Relaxed structures: Ir2TlSi2

In Ir2TlSi2, every Si atom was replaced by Ge, Sn or Pb. Each began in the structure of Ir2TlSi2, and the atoms and the lattice relaxed within its symmetry.

Ir2TlGe2 (P-3m1), held on the lattice of Ir2TlSi2, relaxed in PBEsol:
{"group": "P-3m1", "cell": {"a": 4.483, "c": 4.834}, "sites": [["Ge", "2d", "1/3", "2/3", 0.3461], ["Ir", "2d", "1/3", "2/3", 0.8358], ["Tl", "1a", 0, 0, 0]]}
